Relaxed structures: In3P2As

One point defect at a time was put into In3P2As: P vacancy (site 2 of 2); As vacancy; In vacancy (next to 1 As and 3 P). The perfect cell has 24 atoms. Its lattice was held, and the atoms relaxed.

A neutral P vacancy (site 2 of 2) in In3P2As (P3m1), 24-atom cell, spin-polarized, relaxed in PBEsol (Quantum ESPRESSO):
{"group": "P3m1", "cell": {"a": 8.405, "c": 10.298}, "sites": [["As", "1b", "1/3", "2/3", 0.7408], ["As", "3d", 0.3285, 0.1642, 0.7597], ["In", "1a", 0, 0, 0.2836], ["In", "1b", "1/3", "2/3", 0.0006], ["In", "1c", "2/3", "1/3", 0.67], ["In", "3d", 0.0032, 0.5016, 0.3381], ["In", "3d", 0.1634, 0.3268, 0.6553], ["In", "3d", 0.3259, 0.163, 0.0186], ["P", "1c", "2/3", "1/3", 0.4184], ["P", "3d", 0.003, 0.5015, 0.089], ["P", "3d", 0.1603, 0.3207, 0.4062]]}

A neutral As vacancy in In3P2As (P3m1), 24-atom cell, spin-polarized, relaxed in PBEsol (Quantum ESPRESSO):
{"group": "P3m1", "cell": {"a": 8.405, "c": 10.298}, "sites": [["As", "3d", 0.5052, 0.0104, 0.7423], ["In", "1a", 0, 0, 0.03], ["In", "1b", "1/3", "2/3", 0.6682], ["In", "1c", "2/3", "1/3", 0.3442], ["In", "3d", 0.1669, 0.3338, 0.3315], ["In", "3d", 0.2872, 0.1436, 0.6668], ["In", "3d", 0.5038, 0.0075, 0.9969], ["P", "1b", "1/3", "2/3", 0.414], ["P", "1c", "2/3", "1/3", 0.0917], ["P", "3d", 0.1696, 0.3393, 0.0802], ["P", "3d", 0.3284, 0.1642, 0.4158]]}

A neutral In vacancy (next to 1 As and 3 P) in In3P2As (P3m1), 24-atom cell, relaxed in PBEsol (Quantum ESPRESSO):
{"group": "P3m1", "cell": {"a": 8.405, "c": 10.298}, "sites": [["As", "1a", 0, 0, 0.8002], ["As", "3d", 0.5011, 0.0022, 0.7513], ["In", "1b", "1/3", "2/3", 0.6553], ["In", "1c", "2/3", "1/3", 0.3367], ["In", "3d", 0.0084, 0.5042, 0.0117], ["In", "3d", 0.1651, 0.3302, 0.3211], ["In", "3d", 0.3138, 0.1569, 0.6652], ["P", "1b", "1/3", "2/3", 0.4052], ["P", "1c", "2/3", "1/3", 0.0858], ["P", "3d", 0.1546, 0.3091, 0.0729], ["P", "3d", 0.3286, 0.1643, 0.4147]]}
